Cubic Cu4Sb6N12O from first principles

This crystal was derived from Zn4P6N12O (I-43m) by replacing Zn by Cu, then replacing P by Sb.

We optimised the atoms and lattice with plane-wave r2SCAN in VASP, keeping the symmetry. For comparison we relaxed it with the machine-learned potential MACE-MPA-0.

Computing times, on virtual CPUs of a shared Intel Xeon server
Method | k-points | One run
r2SCAN (VASP) | 5×5×5 | not given
r2SCAN (GPAW) | 5×5×5 | 60 min on 8 CPUs
r2SCAN+D4 (VASP) | 5×5×5 | not given
MN15-L (VASP) | 5×5×5 | not given
HSE03 (VASP) | 3×3×3 | not given
MACE-MPA-0 | n/a | under 1 s on 1 CPU
PBEsol+DMFT (w2dynamics) | 6×6×6 | not given
One run is the wall time to compute the 23-atom cell from scratch, at fixed geometry with those k-points, plus any analysis of its bands, orbitals and charges, which differs between methods. DMFT's k-points and times are for primitive cells, which can have fewer atoms, and one run covers its bands and all the iterations of its loop.

A machine-learned potential finds that this structure, once disturbed, distorts and gains at least 16 meV per atom. The density of states is a broadened average over interpolated bands, and can be 20% or more from the value at the Fermi level itself.

The crystal is cubic (I-43m). Its primitive cell in fractional coordinates:
a, b, c = 7.716, 7.716, 7.716 Å; α, β, γ = 109.47°, 109.47°, 109.47°
N 0.2464 0.761 0.761
N 0 0.4854 0.239
N 0.7536 0.5145 0.5145
N 0 0.239 0.4854
N 0.4854 0.239 0
N 0.761 0.761 0.2464
N 0.239 0.4854 0
N 0.5145 0.5145 0.7536
N 0.4854 0 0.239
N 0.5145 0.7536 0.5145
N 0.239 0 0.4854
N 0.761 0.2464 0.761
O 0 0 0
Sb 0.75 0.25 0.5
Sb 0.25 0.5 0.75
Sb 0.25 0.75 0.5
Sb 0.75 0.5 0.25
Sb 0.5 0.25 0.75
Sb 0.5 0.75 0.25
Cu 0.2708 0 0
Cu 0 0.2708 0
Cu 0.7292 0.7292 0.7292
Cu 0 0 0.2708

At 0 K, MACE-MPA-0 finds it unstable, with imaginary vibration at the zone centre (down to 99i cm⁻¹). In r2SCAN it is unstable against its elements.

Method | Formation energy (eV/atom) | Volume per atom (Å³) | Density of states within 0.4 eV of E_F (states/eV per atom)
r2SCAN | 0.729 | 15.38 | 0.65
MACE-MPA-0 | 0.722 | 15.90 | n/a

It has no band gap in r2SCAN, and the states at the Fermi level are mainly Cu d and N p. Dynamical mean-field theory (PBEsol+DMFT in w2dynamics; U = 9.4 eV and J = 0.98 eV on Cu d; a static U of 6 eV on N p and 8 eV on O p and 2 eV on Sb p) describes the paramagnet at 600 K. Such results depend on U and J, and a gap is typically 0.6 eV off. The paramagnet is an insulator, whose gap is set by a wide band with few states. It has a gap of about 1.4 eV and unscreened d moments of up to 0.9 μB.